Relaxed structures: MnS

In MnS, a fraction x of the Mn atoms was replaced by Zn. Every composition used one cell of 8 atoms with 4 of these sites, and the atoms and the lattice relaxed.

MnS (Fm-3m), spin-polarized, relaxed in LDA:
{"group": "Fm-3m", "cell": {"a": 4.771}, "sites": [["Mn", "4a", 0, 0, 0], ["S", "4b", 0, 0, 0.5]]}

ZnS (Fm-3m), relaxed in LDA:
{"group": "Fm-3m", "cell": {"a": 4.967}, "sites": [["S", "4b", 0, 0, 0.5], ["Zn", "4a", 0, 0, 0]]}
